Relaxed structures: Ag2In2GeO6

In Ag2In2GeO6, one O atom in 18 (4-fold site) was replaced by N or F. All runs used one cell of 33 atoms, in which the atoms and the lattice relaxed.

N substituting for O (4-fold site) in Ag2In2GeO6 (C2/m), 1 in 18, relaxed in r2SCAN:
33
Lattice="1.8496 -4.7553 6.231 1.8612 4.7388 6.2153 -6.3006 -0.0186 6.0707" pbc="T T T"
O -1.992 -0.028 2.073
Ge -0.433 -0.012 3.083
O -1.238 -1.458 4.139
O 1.149 -0.029 4.074
O -1.259 1.433 4.121
Ag 1.805 -3.29 6.238
Ag -0.885 -1.49 6.19
Ag -0.891 1.455 6.179
O -0.466 -1.436 8.231
O -2.842 0.014 8.239
O -0.48 1.443 8.23
O 2.218 -3.316 8.284
O 2.204 3.288 8.253
In -4.001 -1.585 9.137
In -1.327 -3.223 9.211
In -4.011 1.522 9.212
In 1.418 -1.564 9.342
Ge -1.29 -0.007 9.274
In 1.434 1.528 9.307
In -1.295 3.188 9.278
O -4.811 3.268 10.23
O -4.851 -3.324 10.271
O -2.089 -1.435 10.311
O 0.275 0 10.297
O -2.096 1.435 10.311
Ag -1.688 -1.447 12.344
Ag -4.434 3.259 12.274
Ag -1.676 1.436 12.362
O -1.345 -1.51 14.39
O -3.761 -0.062 14.422
N -1.34 1.422 14.357
Ge -2.139 0 15.386
O -0.594 -0.056 16.482

N substituting for O (4-fold site) in Ag2In2GeO6 (C2/m), 1 in 18, relaxed in PBEsol:
33
Lattice="1.7598 -4.7635 6.1895 1.7732 4.746 6.1725 -6.404 -0.0205 6.1504" pbc="T T T"
O -2.06 -0.029 2.096
Ge -0.48 -0.013 3.082
O 1.126 -0.032 4.045
O -1.291 1.441 4.14
O -1.267 -1.467 4.158
Ag 1.707 -3.304 6.199
Ag -0.965 -1.486 6.188
Ag -0.981 1.457 6.177
Ag 1.764 3.281 6.16
O 2.064 -3.316 8.223
O -0.62 -1.446 8.21
O -0.635 1.453 8.208
O 2.05 3.284 8.189
O -3 0.013 8.256
In -1.474 -3.233 9.208
In -4.146 -1.589 9.165
In -4.154 1.52 9.247
In 1.283 -1.564 9.302
Ge -1.431 -0.008 9.273
In 1.299 1.526 9.265
In -1.435 3.195 9.28
O -4.983 -3.324 10.332
O -2.212 -1.444 10.326
O 0.155 0 10.272
O -2.221 1.443 10.325
O -4.942 3.261 10.286
Ag -1.872 -1.449 12.341
Ag -1.871 1.439 12.361
N -1.589 1.428 14.341
O -1.594 -1.519 14.368
O -4.015 -0.064 14.443
Ge -2.37 0.002 15.381
O -0.808 -0.061 16.46

N substituting for O (4-fold site) in Ag2In2GeO6 (C2/m), 1 in 18, relaxed in r2SCAN+D3(BJ):
33
Lattice="1.9627 -4.7356 6.212 1.973 4.7206 6.1981 -6.1546 -0.017 5.8957" pbc="T T T"
O -1.904 -0.027 1.996
O 0.451 1.432 2.036
Ge -0.371 -0.011 3.048
O -1.196 -1.45 4.085
O 1.185 -0.028 4.083
O -1.218 1.425 4.067
Ag -0.769 -1.49 6.12
Ag -0.773 1.45 6.109
Ag 1.919 -3.269 6.22
O -0.262 -1.426 8.143
O -2.631 0.017 8.093
O -0.277 1.437 8.142
O 2.4 3.279 8.218
In -3.803 -1.576 8.982
In -1.139 -3.209 9.105
In -3.815 1.517 9.058
Ge -1.105 -0.005 9.167
In -1.111 3.177 9.171
In 1.592 -1.556 9.288
In 1.607 1.523 9.251
O -1.924 -1.427 10.188
O 0.434 0.001 10.231
O -1.93 1.429 10.19
Ag -4.173 3.251 12.081
Ag -1.441 -1.446 12.203
Ag -1.415 1.432 12.218
O -1.017 -1.501 14.232
O -3.427 -0.059 14.202
N -1.012 1.418 14.198
Ge -1.831 0.002 15.212
O -2.672 -1.474 16.267
O -0.312 -0.053 16.346
O -2.702 1.41 16.292

F substituting for O (4-fold site) in Ag2In2GeO6 (C2/m), 1 in 18, relaxed in r2SCAN:
33
Lattice="2.085 -4.6771 6.2394 2.0818 4.8542 6.3763 -6.0841 0.093 5.8603" pbc="T T T"
O -1.84 0.06 2.042
O 0.547 -1.385 2.072
Ge -0.288 0.059 3.1
O -1.123 -1.381 4.119
O -1.11 1.499 4.137
O 1.271 0.066 4.158
Ag -0.475 -1.338 6.144
Ag -0.583 1.603 6.213
Ag 1.9 3.4 6.417
O -2.45 0.149 8.123
O -0.07 -1.287 8.216
O 2.634 -3.158 8.311
O -0.085 1.623 8.3
In -3.651 -1.367 9.04
In -3.648 1.703 9.033
In -0.876 -3.047 9.234
Ge -0.933 0.155 9.249
In 1.781 -1.421 9.333
In -0.931 3.345 9.376
In 1.776 1.722 9.492
O -1.78 -1.328 10.21
O 0.622 0.108 10.326
O -1.835 1.557 10.281
Ag -3.915 -3.067 12.079
Ag -1.028 -1.331 12.258
Ag -2.615 1.024 12.251
O -3.071 0.299 14.281
F -0.629 1.789 14.279
O -0.704 -1.162 14.387
Ge -1.598 0.151 15.465
O -2.343 1.676 16.349
O -2.457 -1.221 16.381
O -0.043 0.286 16.439

F substituting for O (4-fold site) in Ag2In2GeO6 (C2/m), 1 in 18, relaxed in PBEsol:
33
Lattice="2.0137 -4.668 6.1624 2.0037 4.8792 6.3257 -6.1837 0.1131 5.906" pbc="T T T"
O 0.501 -1.376 2.027
O -1.904 0.075 2.056
Ge -0.328 0.071 3.082
O -1.14 -1.383 4.115
O 1.249 0.075 4.126
O -1.131 1.521 4.147
Ag -0.524 -1.304 6.11
Ag -0.67 1.637 6.191
Ag 1.881 3.411 6.334
O -2.597 0.172 8.113
O 2.509 -3.126 8.204
O -0.206 -1.267 8.16
O -0.235 1.667 8.247
In -3.785 -1.34 9.048
In -3.779 1.734 9.038
In -0.991 -3.03 9.197
In 1.67 -1.386 9.247
Ge -1.058 0.185 9.217
In 1.661 1.754 9.397
In -1.056 3.38 9.354
O -1.888 -1.319 10.191
O 0.528 0.143 10.255
O -1.953 1.586 10.28
Ag -4.113 -3.047 12.053
Ag -1.285 -1.327 12.223
Ag -2.794 1.05 12.199
O -3.292 0.36 14.205
F -0.871 1.804 14.217
O -0.913 -1.128 14.29
Ge -1.79 0.215 15.374
O -2.648 -1.172 16.311
O -2.552 1.727 16.302
O -0.228 0.323 16.359
